Relaxed structures: TiRh2Ni

In TiRh2Ni, one Ni atom in 8 was replaced by Cu or Pd. All runs used one cell of 32 atoms, in which the atoms and the lattice relaxed.

TiRh2Ni (P4/mmm), relaxed in BEEF-vdW (VASP):
{"group": "P4/mmm", "cell": {"a": 3.871, "c": 3.638}, "sites": [["Ni", "1c", 0.5, 0.5, 0], ["Rh", "2e", 0, 0.5, 0.5], ["Ti", "1a", 0, 0, 0]]}

TiRh2Ni (P4/mmm), relaxed in r2SCAN+rVV10 (our DFT code):
{"group": "P4/mmm", "cell": {"a": 3.814, "c": 3.579}, "sites": [["Ni", "1c", 0.5, 0.5, 0], ["Rh", "2e", 0, 0.5, 0.5], ["Ti", "1a", 0, 0, 0]]}

TiRh2Ni (P4/mmm), relaxed in HSE06 (our DFT code):
{"group": "P4/mmm", "cell": {"a": 3.819, "c": 3.563}, "sites": [["Ni", "1c", 0.5, 0.5, 0], ["Rh", "2e", 0, 0.5, 0.5], ["Ti", "1a", 0, 0, 0]]}

Cu substituting for Ni in TiRh2Ni (P4/mmm), 1 in 8, relaxed in r2SCAN (our DFT code):
{"group": "I4/mmm", "cell": {"a": 7.674, "c": 14.317}, "sites": [["Cu", "2b", 0, 0, 0.5], ["Ni", "2a", 0, 0, 0], ["Ni", "4c", 0, 0.5, 0], ["Ni", "4d", 0, 0.5, 0.25], ["Ni", "4e", 0, 0, 0.2508], ["Rh", "16n", 0, 0.2497, 0.1253], ["Rh", "16n", 0, 0.2508, 0.3747], ["Ti", "8f", 0.25, 0.25, 0.25], ["Ti", "8h", 0.2475, 0.2475, 0]]}

Cu substituting for Ni in TiRh2Ni (P4/mmm), 1 in 8, relaxed in PBEsol (our DFT code):
{"group": "I4/mmm", "cell": {"a": 7.616, "c": 14.32}, "sites": [["Cu", "2b", 0, 0, 0.5], ["Ni", "2a", 0, 0, 0], ["Ni", "4c", 0, 0.5, 0], ["Ni", "4d", 0, 0.5, 0.25], ["Ni", "4e", 0, 0, 0.2508], ["Rh", "16n", 0, 0.2497, 0.1253], ["Rh", "16n", 0, 0.2508, 0.3747], ["Ti", "8f", 0.25, 0.25, 0.25], ["Ti", "8h", 0.2475, 0.2475, 0]]}

Cu substituting for Ni in TiRh2Ni (P4/mmm), 1 in 8, relaxed in BEEF-vdW (VASP):
{"group": "I4/mmm", "cell": {"a": 7.766, "c": 14.511}, "sites": [["Cu", "2b", 0, 0, 0.5], ["Ni", "2a", 0, 0, 0], ["Ni", "4c", 0, 0.5, 0], ["Ni", "4d", 0, 0.5, 0.25], ["Ni", "4e", 0, 0, 0.2508], ["Rh", "16n", 0, 0.2497, 0.1254], ["Rh", "16n", 0, 0.2509, 0.3747], ["Ti", "8f", 0.25, 0.25, 0.25], ["Ti", "8h", 0.2472, 0.2472, 0]]}

Cu substituting for Ni in TiRh2Ni (P4/mmm), 1 in 8, relaxed in r2SCAN+rVV10 (our DFT code):
{"group": "I4/mmm", "cell": {"a": 7.649, "c": 14.275}, "sites": [["Cu", "2a", 0, 0, 0], ["Ni", "2b", 0, 0, 0.5], ["Ni", "4c", 0, 0.5, 0], ["Ni", "4d", 0, 0.5, 0.25], ["Ni", "4e", 0, 0, 0.2492], ["Rh", "16n", 0, 0.2497, 0.3747], ["Rh", "16n", 0, 0.2508, 0.1253], ["Ti", "8f", 0.25, 0.25, 0.25], ["Ti", "8h", 0.2475, 0.2475, 0.5]]}

Cu substituting for Ni in TiRh2Ni (P4/mmm), 1 in 8, relaxed in HSE06 (our DFT code):
{"group": "I4/mmm", "cell": {"a": 7.663, "c": 14.216}, "sites": [["Cu", "2b", 0, 0, 0.5], ["Ni", "2a", 0, 0, 0], ["Ni", "4c", 0, 0.5, 0], ["Ni", "4d", 0, 0.5, 0.25], ["Ni", "4e", 0, 0, 0.2506], ["Rh", "16n", 0, 0.2498, 0.1253], ["Rh", "16n", 0, 0.2509, 0.3743], ["Ti", "8f", 0.25, 0.25, 0.25], ["Ti", "8h", 0.2475, 0.2475, 0]]}

Pd substituting for Ni in TiRh2Ni (P4/mmm), 1 in 8, relaxed in r2SCAN (our DFT code):
{"group": "I4/mmm", "cell": {"a": 7.666, "c": 14.453}, "sites": [["Ni", "2a", 0, 0, 0], ["Ni", "4c", 0, 0.5, 0], ["Ni", "4d", 0, 0.5, 0.25], ["Ni", "4e", 0, 0, 0.2496], ["Pd", "2b", 0, 0, 0.5], ["Rh", "16n", 0, 0.2495, 0.125], ["Rh", "16n", 0, 0.2531, 0.3724], ["Ti", "8f", 0.25, 0.25, 0.25], ["Ti", "8h", 0.2476, 0.2476, 0]]}

Pd substituting for Ni in TiRh2Ni (P4/mmm), 1 in 8, relaxed in PBEsol (our DFT code):
{"group": "I4/mmm", "cell": {"a": 7.609, "c": 14.448}, "sites": [["Ni", "2a", 0, 0, 0], ["Ni", "4c", 0, 0.5, 0], ["Ni", "4d", 0, 0.5, 0.25], ["Ni", "4e", 0, 0, 0.2497], ["Pd", "2b", 0, 0, 0.5], ["Rh", "16n", 0, 0.2496, 0.1251], ["Rh", "16n", 0, 0.253, 0.3726], ["Ti", "8f", 0.25, 0.25, 0.25], ["Ti", "8h", 0.2476, 0.2476, 0]]}

Pd substituting for Ni in TiRh2Ni (P4/mmm), 1 in 8, relaxed in BEEF-vdW (VASP):
{"group": "I4/mmm", "cell": {"a": 7.757, "c": 14.647}, "sites": [["Ni", "2a", 0, 0, 0], ["Ni", "4c", 0, 0.5, 0], ["Ni", "4d", 0, 0.5, 0.25], ["Ni", "4e", 0, 0, 0.2497], ["Pd", "2b", 0, 0, 0.5], ["Rh", "16n", 0, 0.2495, 0.125], ["Rh", "16n", 0, 0.2531, 0.3725], ["Ti", "8f", 0.25, 0.25, 0.25], ["Ti", "8h", 0.2475, 0.2475, 0]]}

Pd substituting for Ni in TiRh2Ni (P4/mmm), 1 in 8, relaxed in r2SCAN+rVV10 (our DFT code):
{"group": "I4/mmm", "cell": {"a": 7.641, "c": 14.411}, "sites": [["Ni", "2b", 0, 0, 0.5], ["Ni", "4c", 0, 0.5, 0], ["Ni", "4d", 0, 0.5, 0.25], ["Ni", "4e", 0, 0, 0.2503], ["Pd", "2a", 0, 0, 0], ["Rh", "16n", 0, 0.2495, 0.3749], ["Rh", "16n", 0, 0.2531, 0.1276], ["Ti", "8f", 0.25, 0.25, 0.25], ["Ti", "8h", 0.2476, 0.2476, 0.5]]}

Pd substituting for Ni in TiRh2Ni (P4/mmm), 1 in 8, relaxed in HSE06 (our DFT code):
{"group": "I4/mmm", "cell": {"a": 7.651, "c": 14.351}, "sites": [["Ni", "2b", 0, 0, 0.5], ["Ni", "4c", 0, 0.5, 0], ["Ni", "4d", 0, 0.5, 0.25], ["Ni", "4e", 0, 0, 0.2505], ["Pd", "2a", 0, 0, 0], ["Rh", "16n", 0, 0.2496, 0.375], ["Rh", "16n", 0, 0.2529, 0.1277], ["Ti", "8f", 0.25, 0.25, 0.25], ["Ti", "8h", 0.2476, 0.2476, 0.5]]}
